Relaxed structures: NpIr2Si2

Films of NpIr2Si2 with (100) faces were cut to different thicknesses. Each has the bulk's composition, and bare surfaces. The in-plane lattice was held at the bulk's, and all atoms relaxed.

NpIr2Si2 (P4/nmm), spin-polarized, not the ground state, relaxed in PBEsol:
{"group": "P4/nmm", "origin": 2, "cell": {"a": 4.081, "c": 9.812}, "sites": [["Ir", "2a", 0.25, 0.75, 0], ["Ir", "2c", 0.25, 0.25, 0.3708], ["Np", "2c", 0.25, 0.25, 0.7427], ["Si", "2b", 0.25, 0.75, 0.5], ["Si", "2c", 0.25, 0.25, 0.1312]]}

The (100) surface of NpIr2Si2 (P4/nmm), 4.1 Å film, spin-polarized, not the ground state, relaxed in PBEsol:
10
Lattice="4.0813 0 0 0 9.8125 0 0 0 15.0406" pbc="T T F"
Si 2.039 8.594 6.202
Np 2.039 1.791 6.293
Ir 4.08 9.742 6.565
Si 4.079 5.529 6.995
Ir 4.08 3.218 7.531
Ir 2.039 6.594 7.509
Si 2.039 4.284 8.046
Ir 2.039 0.071 8.475
Np 4.08 8.022 8.748
Si 4.08 1.219 8.839

The (100) surface of NpIr2Si2 (P4/nmm), 6.1 Å film, spin-polarized, not the ground state, relaxed in PBEsol:
15
Lattice="4.0813 0 0 0 9.8125 0 0 0 17.0812" pbc="T T F"
Si 2.039 8.626 6.362
Si 4.08 4.938 6.467
Np 2.039 2.39 6.622
Ir 2.039 6.189 6.558
Ir 4.079 9.753 6.634
Ir 2.039 0.046 8.541
Si 4.079 1.26 8.541
Ir 4.079 3.616 8.541
Si 2.039 4.926 8.541
Np 4.079 7.365 8.541
Ir 4.079 9.753 10.448
Np 2.039 2.39 10.459
Ir 2.038 6.189 10.523
Si 4.079 4.938 10.614
Si 2.039 8.626 10.719

The (100) surface of NpIr2Si2 (P4/nmm), 8.2 Å film, spin-polarized, not the ground state, relaxed in PBEsol:
20
Lattice="4.0813 0 0 0 9.8125 0 0 0 19.1218" pbc="T T F"
Si 4.079 5.017 6.38
Si 2.038 8.764 6.379
Ir 2.039 6.307 6.464
Ir 4.079 0.091 6.711
Np 2.038 2.397 6.713
Np 4.079 7.346 8.333
Ir 4.079 3.73 8.443
Si 2.038 5.01 8.515
Ir 2.038 0.099 8.589
Si 4.079 1.38 8.69
Si 2.038 8.433 10.432
Ir 4.079 9.714 10.533
Si 4.079 4.803 10.607
Ir 2.038 6.083 10.679
Np 2.038 2.466 10.788
Np 4.079 7.415 12.409
Ir 2.038 9.721 12.41
Si 4.079 1.048 12.743
Ir 4.079 3.506 12.658
Si 2.038 4.795 12.741
